Relaxed structures: SnSi3Ge4

The amount of As in SnSi3Ge4 was varied, by putting it in place of one Ge atom (next to 2 Si and 2 Sn) in cells of 32, 16 and 8 atoms. In each cell the atoms and the lattice relaxed.

SnSi3Ge4 (Pmm2), relaxed in PBE (VASP):
{"group": "Pmm2", "cell": {"a": 4.056, "b": 8.131, "c": 5.738}, "sites": [["Ge", "1c", 0.5, 0, 0.2391], ["Ge", "1d", 0.5, 0.5, 0.2874], ["Ge", "2g", 0, 0.2328, 0.7379], ["Si", "1a", 0, 0, 0.9977], ["Si", "2h", 0.5, 0.2404, 0.4998], ["Sn", "1b", 0, 0.5, 0.0004]]}

As substituting for Ge (next to 2 Si and 2 Sn) in SnSi3Ge4 (Pmm2), 6.25% As, relaxed in r2SCAN (VASP):
{"group": "Fmm2", "cell": {"a": 15.982, "b": 16.191, "c": 11.359}, "sites": [["As", "4a", 0, 0, 0.5207], ["Ge", "4a", 0, 0, 0.0203], ["Ge", "8b", 0.25, 0.25, 0.4952], ["Ge", "8c", 0, 0.2491, 0.9939], ["Ge", "8d", 0.2499, 0, 0.5205], ["Ge", "16e", 0.1243, 0.1348, 0.2442], ["Ge", "16e", 0.1253, 0.1333, 0.7442], ["Si", "8c", 0, 0.1299, 0.1239], ["Si", "8c", 0, 0.1328, 0.625], ["Si", "16e", 0.1251, 0.2494, 0.8738], ["Si", "16e", 0.2498, 0.1299, 0.1249], ["Sn", "8d", 0.1248, 0, 0.8748], ["Sn", "8d", 0.127, 0, 0.3723]]}

As substituting for Ge (next to 2 Si and 2 Sn) in SnSi3Ge4 (Pmm2), 6.25% As, relaxed in PBE (VASP):
{"group": "Fmm2", "cell": {"a": 16.248, "b": 16.326, "c": 11.498}, "sites": [["As", "4a", 0, 0, 0.5198], ["Ge", "4a", 0, 0, 0.0199], ["Ge", "8b", 0.25, 0.25, 0.4943], ["Ge", "8c", 0, 0.2494, 0.9933], ["Ge", "8d", 0.2499, 0, 0.0207], ["Ge", "16e", 0.1243, 0.1349, 0.2435], ["Ge", "16e", 0.1255, 0.1333, 0.744], ["Si", "8c", 0, 0.1302, 0.1244], ["Si", "8c", 0, 0.1325, 0.6261], ["Si", "16e", 0.125, 0.2495, 0.8739], ["Si", "16e", 0.2499, 0.1303, 0.1253], ["Sn", "8d", 0.125, 0, 0.8754], ["Sn", "8d", 0.1274, 0, 0.3727]]}

As substituting for Ge (next to 2 Si and 2 Sn) in SnSi3Ge4 (Pmm2), 12.5% As, relaxed in r2SCAN (VASP):
16
Lattice="3.9804 0 5.6266 -3.9804 0 5.6266 0 -8.2247 0" pbc="T T T"
Si 0.007 0 0.019
Ge -0.009 -6.327 1.467
Ge -0.009 -1.898 1.467
Si -1.99 -6.261 2.834
Si 1.99 -6.305 2.826
Si -1.99 -1.964 2.834
Si 1.99 -1.919 2.826
Ge -1.99 -4.112 3.951
As 1.99 -4.112 3.963
Ge -1.99 0 4.268
Ge 1.99 0 4.282
Si -0.007 0 5.645
Sn -3.944 -4.112 5.663
Sn -0.036 -4.112 5.663
Ge 0.009 -6.327 7.093
Ge 0.009 -1.898 7.093

As substituting for Ge (next to 2 Si and 2 Sn) in SnSi3Ge4 (Pmm2), 12.5% As, relaxed in PBE (VASP):
16
Lattice="4.0279 0 5.6933 -4.0279 0 5.6933 0 -8.3091 0" pbc="T T T"
Si 0.009 0 0.018
Ge -0.009 -6.396 1.485
Ge -0.009 -1.914 1.485
Si 2.014 -6.371 2.858
Si -2.014 -6.328 2.865
Si -2.014 -1.982 2.865
Si 2.014 -1.938 2.858
Ge -2.014 -4.155 3.993
As 2.014 -4.155 4.012
Ge -2.014 0 4.32
Ge 2.014 0 4.338
Sn -3.988 -4.155 5.73
Sn -0.04 -4.155 5.73
Si -0.009 0 5.712
Ge 0.009 -6.396 7.178
Ge 0.009 -1.914 7.178

As substituting for Ge (next to 2 Si and 2 Sn) in SnSi3Ge4 (Pmm2), 25% As, relaxed in r2SCAN (VASP):
8
Lattice="3.9751 0 0 0 0 5.6315 0 -8.2806 0" pbc="T T T"
Si 0 0 0.013
Sn 0 -4.14 0.066
Ge 0 -6.394 1.471
Ge 0 -1.887 1.471
Si 1.988 -6.368 2.829
Si 1.988 -1.913 2.829
As 1.988 -4.14 3.928
Ge 1.988 0 4.285

As substituting for Ge (next to 2 Si and 2 Sn) in SnSi3Ge4 (Pmm2), 25% As, relaxed in PBE (VASP):
8
Lattice="4.0163 0 0 0 0 5.6874 0 -8.4023 0" pbc="T T T"
Si 0 0 0.016
Sn 0 -4.201 0.066
Ge 0 -6.494 1.487
Ge 0 -1.908 1.487
Si 2.008 -6.461 2.861
Si 2.008 -1.942 2.861
As 2.008 -4.201 3.958
Ge 2.008 0 4.327
